Relaxed structures: Ca2IrZn6

In Ca2IrZn6, a fraction x of the Ca atoms was replaced by Ba. Every composition used one cell of 9 atoms with 2 of these sites, and the atoms and the lattice relaxed.

Ca2IrZn6 (P-3m1), relaxed in PBEsol (VASP):
{"group": "P-3m1", "cell": {"a": 5.501, "c": 5.987}, "sites": [["Ca", "2d", "1/3", "2/3", 0.1275], ["Ir", "1a", 0, 0, 0], ["Zn", "6i", 0.1729, 0.3459, 0.6681]]}

Ca2IrZn6 (P-3m1), relaxed in LDA+SOC (our DFT code):
{"group": "P-3m1", "cell": {"a": 5.416, "c": 5.889}, "sites": [["Ca", "2d", "1/3", "2/3", 0.1282], ["Ir", "1a", 0, 0, 0], ["Zn", "6i", 0.1737, 0.3474, 0.6667]]}

Ca2IrZn6 (P-3m1), relaxed in r2SCAN+SOC (our DFT code):
{"group": "P-3m1", "cell": {"a": 5.54, "c": 5.998}, "sites": [["Ca", "2d", "1/3", "2/3", 0.1292], ["Ir", "1a", 0, 0, 0], ["Zn", "6i", 0.1726, 0.3452, 0.6683]]}

Ca2IrZn6 (P-3m1), relaxed in HSE06 (our DFT code):
{"group": "P-3m1", "cell": {"a": 5.607, "c": 6.097}, "sites": [["Ca", "2d", "1/3", "2/3", 0.1272], ["Ir", "1a", 0, 0, 0], ["Zn", "6i", 0.1711, 0.3423, 0.6724]]}

BaCaIrZn6 (P3m1), relaxed in PBEsol (VASP):
{"group": "P3m1", "cell": {"a": 5.81, "c": 5.883}, "sites": [["Ba", "1b", "1/3", "2/3", 0.1418], ["Ca", "1c", "2/3", "1/3", 0.8426], ["Ir", "1a", 0, 0, 0.0068], ["Zn", "3d", 0.1652, 0.3304, 0.6697], ["Zn", "3d", 0.3507, 0.1754, 0.3332]]}

BaCaIrZn6 (P3m1), relaxed in LDA+SOC (our DFT code):
{"group": "P3m1", "cell": {"a": 5.724, "c": 5.781}, "sites": [["Ba", "1b", "1/3", "2/3", 0.1408], ["Ca", "1c", "2/3", "1/3", 0.8422], ["Ir", "1a", 0, 0, 0.008], ["Zn", "3d", 0.1656, 0.3312, 0.6677], ["Zn", "3d", 0.3544, 0.1772, 0.3353]]}

BaCaIrZn6 (P3m1), relaxed in r2SCAN+SOC (our DFT code):
{"group": "P3m1", "cell": {"a": 5.992, "c": 5.74}, "sites": [["Ba", "1b", "1/3", "2/3", 0.1484], ["Ca", "1c", "2/3", "1/3", 0.8296], ["Ir", "1a", 0, 0, 0.0184], ["Zn", "3d", 0.1574, 0.3147, 0.6714], ["Zn", "3d", 0.3607, 0.1804, 0.3298]]}

BaCaIrZn6 (P3m1), relaxed in HSE06 (our DFT code):
{"group": "P3m1", "cell": {"a": 6.054, "c": 5.83}, "sites": [["Ba", "1b", "1/3", "2/3", 0.1524], ["Ca", "1c", "2/3", "1/3", 0.829], ["Ir", "1a", 0, 0, 0.0123], ["Zn", "3d", 0.1601, 0.3203, 0.678], ["Zn", "3d", 0.3521, 0.1761, 0.3241]]}

Ba2IrZn6 (P-3m1), relaxed in PBEsol (VASP):
{"group": "P-3m1", "cell": {"a": 6.09, "c": 5.932}, "sites": [["Ba", "2d", "1/3", "2/3", 0.1542], ["Ir", "1a", 0, 0, 0], ["Zn", "6i", 0.1595, 0.3189, 0.6697]]}

Ba2IrZn6 (P-3m1), relaxed in LDA+SOC (our DFT code):
{"group": "P-3m1", "cell": {"a": 5.968, "c": 5.867}, "sites": [["Ba", "2d", "1/3", "2/3", 0.1508], ["Ir", "1a", 0, 0, 0], ["Zn", "6i", 0.1608, 0.3216, 0.6671]]}

Ba2IrZn6 (P-3m1), relaxed in r2SCAN+SOC (our DFT code):
{"group": "P-3m1", "cell": {"a": 6.35, "c": 5.886}, "sites": [["Ba", "2d", "1/3", "2/3", 0.1665], ["Ir", "1a", 0, 0, 0], ["Zn", "6i", 0.1511, 0.3023, 0.674]]}

Ba2IrZn6 (P-3m1), relaxed in HSE06 (our DFT code):
{"group": "P-3m1", "cell": {"a": 6.422, "c": 5.908}, "sites": [["Ba", "2d", "1/3", "2/3", 0.1709], ["Ir", "1a", 0, 0, 0], ["Zn", "6i", 0.1533, 0.3067, 0.6808]]}
